MnCoRhSn (Pmmm)

This crystal was modelled from MnCo2Sn (P4/mmm) by replacing 50% of the Co by Ru in an ordered pattern, then replacing Ru by Rh.

We optimised the atoms and lattice with plane-wave PBEsol in our DFT code, keeping the symmetry. For comparison we relaxed it with the hybrid HSE06 (our DFT code), the machine-learned potential MACE-MPA-0 and OFR2 (VASP).

Computing times, on virtual CPUs of a shared AMD EPYC server
Method | k-points | One run
PBEsol (our DFT code) | 12×9×9 | 56 s on 1 CPU
OFR2 (VASP) | 12×9×9 | not given
r2SCAN (our DFT code) | 12×9×9 | 50 s on 1 CPU
HSE06 (our DFT code) | 10×7×7 | 39 s on 6 CPUs
MACE-MPA-0 | n/a | under 1 s on 1 CPU
PBEsol+DMFT (w2dynamics) | 14×12×12 | not given
One run is the wall time to compute the 4-atom cell from scratch, at fixed geometry with those k-points, plus any analysis of its bands, orbitals and charges, which differs between methods. DMFT's k-points and times are for primitive cells, which can have fewer atoms, and one run covers its bands and all the iterations of its loop.

The formation energy's elemental references include antiferromagnetic fcc Mn. HSE06 tends to make a metal's bands too wide and its moments too large, so a GGA is often nearer to measurement. OFR2 is an orbital-free form of r2SCAN, made for metals, which takes the density's Laplacian in place of the kinetic energy density. The density of states is a broadened average over interpolated bands, and can be 20% or more from the value at the Fermi level itself. Bulk MnCoRhSn was computed with parallel spins. At its relaxed geometry under PBEsol, the lower of two antiparallel starts ends about 30 meV per magnetic atom higher, and no other order was tried.

The crystal is orthorhombic (Pmmm). Its primitive cell in fractional coordinates:
a, b, c = 3.344, 4.088, 4.118 Å; α, β, γ = 90°, 90°, 90°
Mn 0 0 0
Co 0.5 0 0.5
Rh 0.5 0.5 0
Sn 0 0.5 0.5

Formation energy (eV/atom): PBEsol gives −0.152, MACE-MPA-0 gives −0.192, OFR2 gives −0.198
Spin moment per atom (μB): PBEsol gives 1.21, HSE06 gives 1.51, OFR2 gives 1.24
Volume per atom (Å³): PBEsol gives 14.08, MACE-MPA-0 gives 14.63, OFR2 gives 14.20
Bulk modulus (GPa): PBEsol gives 184, MACE-MPA-0 gives 174
Density of states at E_F (states/eV per atom): PBEsol gives 0.43, HSE06 gives 0.35, OFR2 gives 0.38
Shear modulus (GPa): PBEsol gives 71, MACE-MPA-0 gives 71

It has no band gap in PBEsol. It has none in HSE06 either. The hybrid HISS in our DFT code has no result, as its electronic state failed the program's own checks. Dynamical mean-field theory (PBEsol+DMFT in w2dynamics; U = 7.3 eV and J = 0.88 eV on Co d; U = 6 eV and J = 0.76 eV on Mn d; U = 4.5 eV and J = 0.67 eV on Rh d) describes the paramagnet at 600 K. Such results depend on U and J. The paramagnet is a bad metal, in which d electrons of Mn scatter too strongly to form quasiparticles, so it has no mass enhancement. It has unscreened d moments of up to 3.7 μB.

A sample of this composition has been made, with a cell that fits F-43m (Alijani Zamani, 2011).

At 0 K, PBEsol finds no imaginary vibration at the zone centre.